Monoclinic CaCu3Si2 from first principles

This crystal was built from CaNi3Si2 (P6/mmm) by replacing Ni by Cu, then relaxing it anew from a structure of space group C2/m.

The geometry is from r2SCAN (VASP, 500 eV cutoff) under symmetry constraints. Values from the machine-learned potential SevenNet-0 follow a separate relaxation.

Computing times, on virtual CPUs of a shared Intel Xeon server
Method | k-points | One run
r2SCAN (VASP) | 9×5×9 | not given
r2SCAN (GPAW) | 9×5×9 | 16 min on 8 CPUs
SevenNet-0 | n/a | under 1 s on 1 CPU
One run is the wall time to compute the 12-atom cell from scratch, at fixed geometry with those k-points, plus any analysis of its bands, orbitals and charges, which differs between methods.

The density of states is a broadened average over interpolated bands, and can be 20% or more from the value at the Fermi level itself.

Method | Formation energy (eV/atom) | Volume per atom (Å³) | Bulk modulus (GPa) | Density of states within 0.4 eV of E_F (states/eV per atom)
r2SCAN | −0.299 | 15.71 | n/a | 0.38
SevenNet-0 | −0.320 | 15.67 | 85 | n/a

It has no band gap in r2SCAN, and the states at the Fermi level are mainly Cu d and Si p.

At 0 K, SevenNet-0 finds no imaginary vibration in a supercell of 24 atoms.

Monoclinic, C2/m (No. 12), with a = 14.894 Å, b = 3.899 Å, c = 7.120 Å, β = 114.2°
Si 4i (0.1856, 0, 0.662), 4i (0.5190, 0, 0.177)
Ca 4i (0.1536, 0, 0.071)
Cu 4i (0.0339, 0, 0.365), 4i (0.3171, 0, 0.558), 4i (0.4087, 0, 0.337)